Relaxed structures: Ta3CuZn2

In Ta3CuZn2, every Cu atom was replaced by Pd or Au. Each began in the structure of Ta3CuZn2, and the atoms and the lattice relaxed within its symmetry.

Ta3CuZn2 (P4/mmm), relaxed in rVV10 (Quantum ESPRESSO):
{"group": "P4/mmm", "cell": {"a": 2.852, "c": 11.738}, "sites": [["Cu", "1d", 0.5, 0.5, 0.5], ["Ta", "1a", 0, 0, 0], ["Ta", "2g", 0, 0, 0.3384], ["Zn", "2h", 0.5, 0.5, 0.1694]]}

Ta3CuZn2 (P4/mmm), relaxed in r2SCAN-L (VASP):
{"group": "P4/mmm", "cell": {"a": 2.831, "c": 11.692}, "sites": [["Cu", "1d", 0.5, 0.5, 0.5], ["Ta", "1a", 0, 0, 0], ["Ta", "2g", 0, 0, 0.3382], ["Zn", "2h", 0.5, 0.5, 0.1694]]}

Ta3PdZn2 (P4/mmm), relaxed in PBEsol (our DFT code):
{"group": "P4/mmm", "cell": {"a": 2.812, "c": 11.806}, "sites": [["Pd", "1d", 0.5, 0.5, 0.5], ["Ta", "1a", 0, 0, 0], ["Ta", "2g", 0, 0, 0.3295], ["Zn", "2h", 0.5, 0.5, 0.1652]]}

Ta3PdZn2 (P4/mmm), relaxed in rVV10 (Quantum ESPRESSO):
{"group": "P4/mmm", "cell": {"a": 2.862, "c": 11.991}, "sites": [["Pd", "1d", 0.5, 0.5, 0.5], ["Ta", "1a", 0, 0, 0], ["Ta", "2g", 0, 0, 0.3288], ["Zn", "2h", 0.5, 0.5, 0.165]]}

Ta3PdZn2 (P4/mmm), relaxed in r2SCAN-L (VASP):
{"group": "P4/mmm", "cell": {"a": 2.838, "c": 11.94}, "sites": [["Pd", "1d", 0.5, 0.5, 0.5], ["Ta", "1a", 0, 0, 0], ["Ta", "2g", 0, 0, 0.3287], ["Zn", "2h", 0.5, 0.5, 0.1648]]}

Ta3PdZn2 (P4/mmm), relaxed in HSE06 (our DFT code):
{"group": "P4/mmm", "cell": {"a": 2.833, "c": 11.948}, "sites": [["Pd", "1d", 0.5, 0.5, 0.5], ["Ta", "1a", 0, 0, 0], ["Ta", "2g", 0, 0, 0.3303], ["Zn", "2h", 0.5, 0.5, 0.166]]}

Ta3AuZn2 (P4/mmm), relaxed in PBEsol (our DFT code):
{"group": "P4/mmm", "cell": {"a": 2.831, "c": 11.927}, "sites": [["Au", "1d", 0.5, 0.5, 0.5], ["Ta", "1a", 0, 0, 0], ["Ta", "2g", 0, 0, 0.3225], ["Zn", "2h", 0.5, 0.5, 0.1625]]}

Ta3AuZn2 (P4/mmm), relaxed in rVV10 (Quantum ESPRESSO):
{"group": "P4/mmm", "cell": {"a": 2.88, "c": 12.128}, "sites": [["Au", "1d", 0.5, 0.5, 0.5], ["Ta", "1a", 0, 0, 0], ["Ta", "2g", 0, 0, 0.3218], ["Zn", "2h", 0.5, 0.5, 0.1622]]}

Ta3AuZn2 (P4/mmm), relaxed in r2SCAN-L (VASP):
{"group": "P4/mmm", "cell": {"a": 2.856, "c": 12.077}, "sites": [["Au", "1d", 0.5, 0.5, 0.5], ["Ta", "1a", 0, 0, 0], ["Ta", "2g", 0, 0, 0.3219], ["Zn", "2h", 0.5, 0.5, 0.1623]]}

Ta3AuZn2 (P4/mmm), relaxed in HSE06 (our DFT code):
{"group": "P4/mmm", "cell": {"a": 2.858, "c": 12.031}, "sites": [["Au", "1d", 0.5, 0.5, 0.5], ["Ta", "1a", 0, 0, 0], ["Ta", "2g", 0, 0, 0.3239], ["Zn", "2h", 0.5, 0.5, 0.1635]]}

Ta3AuZn2 (P4/mmm), held on the lattice of Ta3CuZn2, relaxed in r2SCAN (our DFT code):
{"group": "P4/mmm", "cell": {"a": 2.819, "c": 11.633}, "sites": [["Au", "1d", 0.5, 0.5, 0.5], ["Ta", "1a", 0, 0, 0], ["Ta", "2g", 0, 0, 0.321], ["Zn", "2h", 0.5, 0.5, 0.1617]]}

Ta3AuZn2 (P4/mmm), held on the lattice of Ta3CuZn2, relaxed in PBEsol (our DFT code):
{"group": "P4/mmm", "cell": {"a": 2.803, "c": 11.564}, "sites": [["Au", "1d", 0.5, 0.5, 0.5], ["Ta", "1a", 0, 0, 0], ["Ta", "2g", 0, 0, 0.3212], ["Zn", "2h", 0.5, 0.5, 0.1617]]}

Ta3AuZn2 (P4/mmm), held on the lattice of Ta3CuZn2, relaxed in rVV10 (Quantum ESPRESSO):
{"group": "P4/mmm", "cell": {"a": 2.852, "c": 11.738}, "sites": [["Au", "1d", 0.5, 0.5, 0.5], ["Ta", "1a", 0, 0, 0], ["Ta", "2g", 0, 0, 0.3206], ["Zn", "2h", 0.5, 0.5, 0.1614]]}

Ta3AuZn2 (P4/mmm), held on the lattice of Ta3CuZn2, relaxed in r2SCAN-L (VASP):
{"group": "P4/mmm", "cell": {"a": 2.831, "c": 11.692}, "sites": [["Au", "1d", 0.5, 0.5, 0.5], ["Ta", "1a", 0, 0, 0], ["Ta", "2g", 0, 0, 0.3206], ["Zn", "2h", 0.5, 0.5, 0.1616]]}

Ta3AuZn2 (P4/mmm), held on the lattice of Ta3CuZn2, relaxed in HSE06 (our DFT code):
{"group": "P4/mmm", "cell": {"a": 2.834, "c": 11.676}, "sites": [["Au", "1d", 0.5, 0.5, 0.5], ["Ta", "1a", 0, 0, 0], ["Ta", "2g", 0, 0, 0.3225], ["Zn", "2h", 0.5, 0.5, 0.1626]]}
